Relaxed structures: CoNi3Si8

In CoNi3Si8, one Ni atom in 6 (site 1 of 2) was replaced by Li or Fe. All runs used one cell of 24 atoms, in which the atoms and the lattice relaxed.

Li substituting for Ni (site 1 of 2) in CoNi3Si8 (Cmmm), 1 in 6, relaxed in PBEsol (VASP):
24
Lattice="-3.8053 -5.3714 -3.8059 -3.8051 5.3669 -3.7997 3.8193 5.367 -3.8137" pbc="T T T"
Si -2.022 6.523 -9.577
Si -1.905 3.966 -9.502
Co -3.899 5.122 -9.45
Si -0.02 6.768 -7.648
Si 0.049 1.157 -7.535
Si -3.658 1.466 -7.505
Ni -1.637 2.71 -7.536
Si -3.679 3.959 -7.52
Si 0.078 4.191 -7.52
Si -1.981 -1.451 -5.849
Si 1.86 4.193 -5.763
Si -2.017 6.794 -5.839
Ni -3.819 -0.006 -5.714
Si -1.836 1.274 -5.691
Si -1.876 4.094 -5.668
Co -3.8 5.366 -5.698
Ni -0.06 5.614 -5.611
Ni 1.828 2.664 -4.072
Si -0.035 1.241 -3.857
Si -0.027 4.053 -3.851
Li -1.906 -2.692 -3.804
Ni -1.889 2.667 -3.824
Si -3.841 3.976 -3.837
Si -1.831 1.399 -1.863

Fe substituting for Ni (site 1 of 2) in CoNi3Si8 (Cmmm), 1 in 6, relaxed in PBEsol (VASP):
{"group": "C2/m", "cell": {"a": 13.09, "b": 7.557, "c": 7.557, "beta": 125.22}, "sites": [["Co", "4e", 0.25, 0.25, 0], ["Fe", "2a", 0, 0, 0], ["Ni", "2b", 0, 0.5, 0], ["Ni", "2c", 0, 0, 0.5], ["Ni", "2d", 0, 0.5, 0.5], ["Ni", "4f", 0.25, 0.25, 0.5], ["Si", "4i", 0.1221, 0, 0.368], ["Si", "4i", 0.1249, 0.5, 0.3733], ["Si", "4i", 0.1259, 0, 0.8801], ["Si", "4i", 0.1287, 0.5, 0.8803], ["Si", "8j", 0.1239, 0.2459, 0.1201], ["Si", "8j", 0.1267, 0.2484, 0.6305]]}
